Crystal record: NiZnCr3O8 (Cmc21)

The starting structure is that of Zn2Mn3O8 (P63mc), with Mn replaced by Cr, and the Zn on one of its sites replaced by Ni.

VASP relaxed the atoms and the lattice in PBE+U, with PBE PAW potentials (O, Cr_pv, Ni_pv, Zn), a 520 eV cutoff, Gaussian smearing of 0.05 eV, U = 3.7 eV on Cr d, U = 6.2 eV on Ni d and 5×5×3 k-points along the computed cell's own vectors. r2SCAN was run once at that geometry, with no U, from the same starting spins. Its potential for Cr has the 3p shell in the core. The spins are collinear and spin–orbit coupling is left out, so no moment has an orbital part. An atom's moment is the part within a sphere round it, so the atoms' moments needn't add up to the cell's. In a test, such moments on V to Ni lay typically 0.2 to 0.4 μB from measured ordered moments. In a test, a search of spin orders like the one below ended with antiparallel spins for three in four known antiferromagnets, and with parallel ones for seven in eight ferromagnets.

Computing times, on virtual CPUs of a shared Intel Xeon server
Method | k-points | Work | Runs | Total CPU time
PBE+U (VASP) | 5×5×3 | 1 cell of 26 atoms, relaxed | 38 | 82 h
r2SCAN (VASP) | 5×5×3 | 1 cell of 26 atoms, fixed geometry | 1 | 4.7 h
A total includes any relaxation, mostly from another method's geometry, and further runs for band edges, spin states, other properties or references, whose cells and meshes can differ.

The PBE+U formation energy is against the pure elements, each relaxed by the same method but with no U on Cr or Ni. It includes the fitted corrections of Wang et al. (2021) that the Materials Project uses: −0.687 eV for each O, −1.999 eV for each Cr and −2.541 eV for each Ni. In a test on known compounds, such values lay typically 0.05 eV per atom from measured enthalpies, and over 0.18 in one case of ten. It doesn't show whether the crystal is stable against other compounds.

The crystal is orthorhombic (Cmc21). Its 26-atom cell in fractional coordinates:
a, b, c = 5.857, 5.857, 9.411 Å; α, β, γ = 90°, 90°, 119.21°
O 0.1603 0.3202 0.6454
O 0.8365 0.1628 0.1485
O 0.3203 0.1602 0.1454
O 0.6791 0.839 0.6454
O 0.1629 0.8364 0.6485
O 0.8391 0.679 0.1454
O 0.4749 0.9584 0.3625
O 0.5151 0.4842 0.8604
O 0.9585 0.4748 0.8625
O 0.0409 0.5245 0.3625
O 0.0013 0.998 0.8516
O 0.9981 0.0012 0.3516
O 0.6659 0.3334 0.6306
O 0.4843 0.515 0.3604
O 0.5246 0.0408 0.8625
O 0.3335 0.6659 0.1306
Cr 0.8372 0.1621 0.7421
Cr 0.1627 0.327 0.243
Cr 0.3271 0.1626 0.743
Cr 0.6723 0.8367 0.243
Cr 0.1622 0.8371 0.2421
Cr 0.8367 0.6722 0.743
Ni 0.3284 0.671 0.9216
Ni 0.6711 0.3283 0.4216
Zn 0.3354 0.6639 0.5277
Zn 0.664 0.3353 0.0277

Spin moments in μB, in the same order of atoms:
PBE+U: −0.19 −0.19 −0.19 −0.19 −0.19 −0.19 −0.10 −0.11 −0.10 −0.10 −0.02 −0.02 −0.04 −0.11 −0.10 −0.04 2.28 2.27 2.27 2.27 2.28 2.27 −1.82 −1.82 −0.01 −0.01
r2SCAN: −0.18 −0.22 −0.18 −0.18 −0.22 −0.18 −0.18 −0.16 −0.18 −0.18 −0.01 −0.01 −0.09 −0.16 −0.18 −0.09 2.32 2.34 2.34 2.34 2.32 2.34 −1.76 −1.76 0.00 0.00

Property | Method and value
Net spin moment of the 26-atom cell | PBE+U gives 8.00 μB, r2SCAN gives 8.00 μB
Formation energy | PBE+U gives −1.831 eV/atom
Volume | PBE+U gives 10.84 Å³ per atom

In PBE+U the state given has antiparallel spins that don't cancel, and a gap at the computed k-points. Its spins started with sizes of 4 μB on Cr and 3 μB on Ni. The crystal was first relaxed from a start with parallel spins, and two other patterns of signs were then tried at that geometry. The lower lay 84 meV per atom of Cr or Ni below the first state, so it was relaxed in its turn and was taken further. The first had parallel spins, with a net moment of 19.81 μB for this cell. An order that wasn't tried may lie lower. While the symmetry was kept, the lowest of these states had partly filled d levels and no gap. So it was relaxed again with no symmetry, which lets the d orbitals fill otherwise. That lowered it by 42 meV per atom, and gave the structure and values here. The orders weren't compared again. Any distortions of under 0.02 Å were then averaged out. The crystal started in the space group P63mc and ended in Cmc21. That change may belong to this one state at 0 K, and need not be seen in a sample.